Relaxed structures: GeSi5N8

In GeSi5N8, one N atom in 24 (site 6 of 8) was replaced by C, O or S. All runs used one cell of 42 atoms, in which the atoms and the lattice relaxed.

C substituting for N (site 6 of 8) in GeSi5N8 (Pm), 1 in 24, spin-polarized, relaxed in PBE:
42
Lattice="3.8576 0 6.6908 7.7743 0 -0.0341 0 8.9049 0" pbc="T T T"
N 5.292 0 0.277
N 5.294 2.968 0.258
N 5.294 5.937 0.258
Si 5.28 1.491 1.19
Si 5.281 4.452 1.182
Si 5.28 7.413 1.19
Si 2.269 1.532 1.533
Si 2.251 4.452 1.524
Si 2.269 7.373 1.533
C 1.392 0 2.025
N 1.394 2.996 1.989
N 1.394 5.909 1.989
N 3.883 1.512 2.226
N 6.709 1.494 2.192
N 3.871 4.452 2.212
N 6.731 4.452 2.164
N 3.883 7.393 2.226
N 6.709 7.411 2.192
Si 7.485 0 2.729
Si 7.547 2.972 2.658
Si 7.547 5.933 2.658
Si 4.126 1.487 3.947
Si 4.125 4.452 3.937
Si 4.126 7.417 3.947
N 4.924 2.971 4.449
N 7.695 2.971 4.399
N 4.924 5.934 4.449
N 7.695 5.934 4.399
N 4.922 0 4.454
N 7.669 0 4.456
N 10.322 1.479 4.629
N 10.333 4.452 4.637
N 10.322 7.426 4.629
Ge 9.385 0 5.131
Ge 9.394 2.97 5.114
Ge 9.394 5.935 5.114
Si 6.309 0 5.534
Si 6.33 2.974 5.489
Si 6.33 5.931 5.489
N 6.292 1.501 6.465
N 6.306 4.452 6.457
N 6.292 7.404 6.465

O substituting for N (site 6 of 8) in GeSi5N8 (Pm), 1 in 24, spin-polarized, relaxed in PBE:
42
Lattice="3.856 0 6.6944 7.7548 0 -0.0248 0 8.9289 0" pbc="T T T"
N 5.272 0 0.287
N 5.277 2.975 0.275
N 5.277 5.954 0.275
Si 5.268 1.494 1.197
Si 5.269 4.464 1.197
Si 5.268 7.435 1.197
Si 2.259 1.558 1.534
Si 2.243 4.464 1.526
Si 2.259 7.371 1.534
O 1.373 0 2.006
N 1.387 3.001 1.993
N 1.387 5.928 1.993
N 3.859 1.489 2.23
N 6.724 1.484 2.176
N 3.857 4.464 2.22
N 6.718 4.464 2.179
N 3.859 7.44 2.23
N 6.724 7.445 2.176
Si 7.468 0 2.726
Si 7.528 2.98 2.675
Si 7.528 5.949 2.675
Si 4.118 4.464 3.942
Si 4.123 1.49 3.952
Si 4.123 7.439 3.952
N 4.93 0 4.44
N 7.682 0 4.441
N 4.92 2.978 4.443
N 7.679 2.971 4.413
N 4.92 5.951 4.443
N 7.679 5.958 4.413
N 10.312 1.485 4.654
N 10.315 4.464 4.658
N 10.312 7.444 4.654
Ge 9.38 2.978 5.132
Ge 9.38 5.951 5.132
Ge 9.39 0 5.153
Si 6.311 0 5.522
Si 6.314 2.979 5.501
Si 6.314 5.95 5.501
N 6.265 1.491 6.474
N 6.29 4.464 6.462
N 6.265 7.438 6.474

S substituting for N (site 6 of 8) in GeSi5N8 (Pm), 1 in 24, relaxed in PBE:
42
Lattice="3.7924 0 6.6838 7.7545 0 -0.0982 0 9.0619 0" pbc="T T T"
N 5.311 3.018 0.238
N 5.311 6.044 0.238
N 5.312 0 0.286
Si 5.255 4.531 1.148
Si 5.237 1.529 1.165
Si 5.237 7.533 1.165
Si 2.292 1.713 1.426
Si 2.292 7.349 1.426
S 1.064 0 1.542
Si 2.21 4.531 1.458
N 1.348 3.086 1.947
N 1.348 5.976 1.947
N 6.687 4.531 2.143
N 3.827 1.527 2.207
N 3.825 4.531 2.164
N 3.827 7.535 2.207
N 6.594 1.556 2.264
N 6.594 7.506 2.264
Si 7.502 3.041 2.618
Si 7.502 6.021 2.618
Si 7.159 0 2.896
Si 4.104 1.516 3.937
Si 4.084 4.531 3.901
Si 4.104 7.546 3.937
N 7.689 3.048 4.342
N 7.689 6.014 4.342
N 4.939 0 4.407
N 4.883 3.035 4.389
N 4.883 6.027 4.389
N 7.623 0 4.533
N 10.289 1.498 4.597
N 10.302 4.531 4.604
N 10.289 7.564 4.597
Ge 9.369 0 5.128
Ge 9.376 3.022 5.08
Ge 9.376 6.04 5.08
Si 6.309 3.069 5.411
Si 6.309 5.993 5.411
Si 6.259 0 5.659
N 6.31 1.646 6.396
N 6.26 4.531 6.391
N 6.31 7.416 6.396
